Relaxed structures: AuLiCuPSe4

A uniaxial stress strained AuLiCuPSe4 along [001]. Positive strain is tensile. The atoms and the rest of the lattice relaxed, so that the only stress is the imposed one.

AuLiCuPSe4 (I-4), relaxed in HSE06 (our DFT code):
{"group": "I-4", "cell": {"a": 5.757, "c": 10.809}, "sites": [["Au", "2a", 0, 0, 0], ["Cu", "2c", 0, 0.5, 0.25], ["Li", "2d", 0, 0.5, 0.75], ["P", "2b", 0, 0, 0.5], ["Se", "8g", 0.2142, 0.7735, 0.3767]]}

AuLiCuPSe4 (I-4), relaxed in SCAN0 (VASP):
{"group": "I-4", "cell": {"a": 5.679, "c": 10.773}, "sites": [["Au", "2a", 0, 0, 0], ["Cu", "2c", 0, 0.5, 0.25], ["Li", "2d", 0, 0.5, 0.75], ["P", "2b", 0, 0, 0.5], ["Se", "8g", 0.2148, 0.7731, 0.3769]]}

AuLiCuPSe4 (I-4), +0.5% uniaxial strain along [001], relaxed in HSE06 (our DFT code):
{"group": "I-4", "cell": {"a": 5.746, "c": 10.864}, "sites": [["Au", "2a", 0, 0, 0], ["Cu", "2c", 0, 0.5, 0.25], ["Li", "2d", 0, 0.5, 0.75], ["P", "2b", 0, 0, 0.5], ["Se", "8g", 0.2142, 0.7733, 0.3769]]}

AuLiCuPSe4 (I-4), +0.5% uniaxial strain along [001], relaxed in PBEsol (our DFT code):
{"group": "I-4", "cell": {"a": 5.694, "c": 10.736}, "sites": [["Au", "2a", 0, 0, 0], ["Cu", "2c", 0, 0.5, 0.25], ["Li", "2d", 0, 0.5, 0.75], ["P", "2b", 0, 0, 0.5], ["Se", "8g", 0.2168, 0.7654, 0.3744]]}

AuLiCuPSe4 (I-4), +0.5% uniaxial strain along [001], relaxed in r2SCAN (our DFT code):
{"group": "I-4", "cell": {"a": 5.755, "c": 10.756}, "sites": [["Au", "2a", 0, 0, 0], ["Cu", "2c", 0, 0.5, 0.25], ["Li", "2d", 0, 0.5, 0.75], ["P", "2b", 0, 0, 0.5], ["Se", "8g", 0.2139, 0.7689, 0.3753]]}

AuLiCuPSe4 (I-4), +0.5% uniaxial strain along [001], relaxed in r2SCAN+SOC (our DFT code):
{"group": "I-4", "cell": {"a": 5.731, "c": 10.822}, "sites": [["Au", "2a", 0, 0, 0], ["Cu", "2c", 0, 0.5, 0.25], ["Li", "2d", 0, 0.5, 0.75], ["P", "2b", 0, 0, 0.5], ["Se", "8g", 0.215, 0.768, 0.3757]]}

AuLiCuPSe4 (I-4), +0.5% uniaxial strain along [001], relaxed in SCAN0 (VASP):
{"group": "I-4", "cell": {"a": 5.67, "c": 10.826}, "sites": [["Au", "2a", 0, 0, 0], ["Cu", "2c", 0, 0.5, 0.25], ["Li", "2d", 0, 0.5, 0.75], ["P", "2b", 0, 0, 0.5], ["Se", "8g", 0.2148, 0.7729, 0.3772]]}

AuLiCuPSe4 (I-4), +1% uniaxial strain along [001], relaxed in HSE06 (our DFT code):
{"group": "I-4", "cell": {"a": 5.736, "c": 10.918}, "sites": [["Au", "2a", 0, 0, 0], ["Cu", "2c", 0, 0.5, 0.25], ["Li", "2d", 0, 0.5, 0.75], ["P", "2b", 0, 0, 0.5], ["Se", "8g", 0.2142, 0.7731, 0.3772]]}

AuLiCuPSe4 (I-4), +1% uniaxial strain along [001], relaxed in PBEsol (our DFT code):
{"group": "I-4", "cell": {"a": 5.683, "c": 10.789}, "sites": [["Au", "2a", 0, 0, 0], ["Cu", "2c", 0, 0.5, 0.25], ["Li", "2d", 0, 0.5, 0.75], ["P", "2b", 0, 0, 0.5], ["Se", "8g", 0.2168, 0.7653, 0.3746]]}

AuLiCuPSe4 (I-4), +1% uniaxial strain along [001], relaxed in r2SCAN (our DFT code):
{"group": "I-4", "cell": {"a": 5.745, "c": 10.81}, "sites": [["Au", "2a", 0, 0, 0], ["Cu", "2c", 0, 0.5, 0.25], ["Li", "2d", 0, 0.5, 0.75], ["P", "2b", 0, 0, 0.5], ["Se", "8g", 0.2139, 0.7688, 0.3755]]}

AuLiCuPSe4 (I-4), +1% uniaxial strain along [001], relaxed in r2SCAN+SOC (our DFT code):
{"group": "I-4", "cell": {"a": 5.72, "c": 10.876}, "sites": [["Au", "2a", 0, 0, 0], ["Cu", "2c", 0, 0.5, 0.25], ["Li", "2d", 0, 0.5, 0.75], ["P", "2b", 0, 0, 0.5], ["Se", "8g", 0.215, 0.7679, 0.3759]]}

AuLiCuPSe4 (I-4), +1% uniaxial strain along [001], relaxed in SCAN0 (VASP):
{"group": "I-4", "cell": {"a": 5.66, "c": 10.879}, "sites": [["Au", "2a", 0, 0, 0], ["Cu", "2c", 0, 0.5, 0.25], ["Li", "2d", 0, 0.5, 0.75], ["P", "2b", 0, 0, 0.5], ["Se", "8g", 0.2149, 0.7728, 0.3774]]}

AuLiCuPSe4 (I-4), +1.5% uniaxial strain along [001], relaxed in HSE06 (our DFT code):
{"group": "I-4", "cell": {"a": 5.726, "c": 10.972}, "sites": [["Au", "2a", 0, 0, 0], ["Cu", "2c", 0, 0.5, 0.25], ["Li", "2d", 0, 0.5, 0.75], ["P", "2b", 0, 0, 0.5], ["Se", "8g", 0.2143, 0.773, 0.3774]]}

AuLiCuPSe4 (I-4), +1.5% uniaxial strain along [001], relaxed in PBEsol (our DFT code):
{"group": "I-4", "cell": {"a": 5.673, "c": 10.843}, "sites": [["Au", "2a", 0, 0, 0], ["Cu", "2c", 0, 0.5, 0.25], ["Li", "2d", 0, 0.5, 0.75], ["P", "2b", 0, 0, 0.5], ["Se", "8g", 0.2168, 0.7651, 0.3748]]}

AuLiCuPSe4 (I-4), +1.5% uniaxial strain along [001], relaxed in r2SCAN (our DFT code):
{"group": "I-4", "cell": {"a": 5.734, "c": 10.863}, "sites": [["Au", "2a", 0, 0, 0], ["Cu", "2c", 0, 0.5, 0.25], ["Li", "2d", 0, 0.5, 0.75], ["P", "2b", 0, 0, 0.5], ["Se", "8g", 0.2139, 0.7686, 0.3757]]}

AuLiCuPSe4 (I-4), +1.5% uniaxial strain along [001], relaxed in r2SCAN+SOC (our DFT code):
{"group": "I-4", "cell": {"a": 5.71, "c": 10.93}, "sites": [["Au", "2a", 0, 0, 0], ["Cu", "2c", 0, 0.5, 0.25], ["Li", "2d", 0, 0.5, 0.75], ["P", "2b", 0, 0, 0.5], ["Se", "8g", 0.215, 0.7677, 0.3761]]}

AuLiCuPSe4 (I-4), +1.5% uniaxial strain along [001], relaxed in SCAN0 (VASP):
{"group": "I-4", "cell": {"a": 5.651, "c": 10.933}, "sites": [["Au", "2a", 0, 0, 0], ["Cu", "2c", 0, 0.5, 0.25], ["Li", "2d", 0, 0.5, 0.75], ["P", "2b", 0, 0, 0.5], ["Se", "8g", 0.2148, 0.7726, 0.3777]]}

AuLiCuPSe4 (I-4), +1.5% uniaxial strain along [001], other dimensions held, relaxed in HSE06 (our DFT code):
{"group": "I-4", "cell": {"a": 5.756, "c": 10.972}, "sites": [["Au", "2a", 0, 0, 0], ["Cu", "2c", 0, 0.5, 0.25], ["Li", "2d", 0, 0.5, 0.75], ["P", "2b", 0, 0, 0.5], ["Se", "8g", 0.2134, 0.7729, 0.3777]]}

AuLiCuPSe4 (I-4), +1.5% uniaxial strain along [001], other dimensions held, relaxed in PBEsol (our DFT code):
{"group": "I-4", "cell": {"a": 5.704, "c": 10.843}, "sites": [["Au", "2a", 0, 0, 0], ["Cu", "2c", 0, 0.5, 0.25], ["Li", "2d", 0, 0.5, 0.75], ["P", "2b", 0, 0, 0.5], ["Se", "8g", 0.2159, 0.7646, 0.3752]]}

AuLiCuPSe4 (I-4), +1.5% uniaxial strain along [001], other dimensions held, relaxed in r2SCAN (our DFT code):
{"group": "I-4", "cell": {"a": 5.766, "c": 10.863}, "sites": [["Au", "2a", 0, 0, 0], ["Cu", "2c", 0, 0.5, 0.25], ["Li", "2d", 0, 0.5, 0.75], ["P", "2b", 0, 0, 0.5], ["Se", "8g", 0.213, 0.7683, 0.376]]}

AuLiCuPSe4 (I-4), +1.5% uniaxial strain along [001], other dimensions held, relaxed in r2SCAN+SOC (our DFT code):
{"group": "I-4", "cell": {"a": 5.741, "c": 10.93}, "sites": [["Au", "2a", 0, 0, 0], ["Cu", "2c", 0, 0.5, 0.25], ["Li", "2d", 0, 0.5, 0.75], ["P", "2b", 0, 0, 0.5], ["Se", "8g", 0.2141, 0.7674, 0.3764]]}

AuLiCuPSe4 (I-4), +1.5% uniaxial strain along [001], other dimensions held, relaxed in SCAN0 (VASP):
{"group": "I-4", "cell": {"a": 5.68, "c": 10.933}, "sites": [["Au", "2a", 0, 0, 0], ["Cu", "2c", 0, 0.5, 0.25], ["Li", "2d", 0, 0.5, 0.75], ["P", "2b", 0, 0, 0.5], ["Se", "8g", 0.214, 0.7725, 0.378]]}
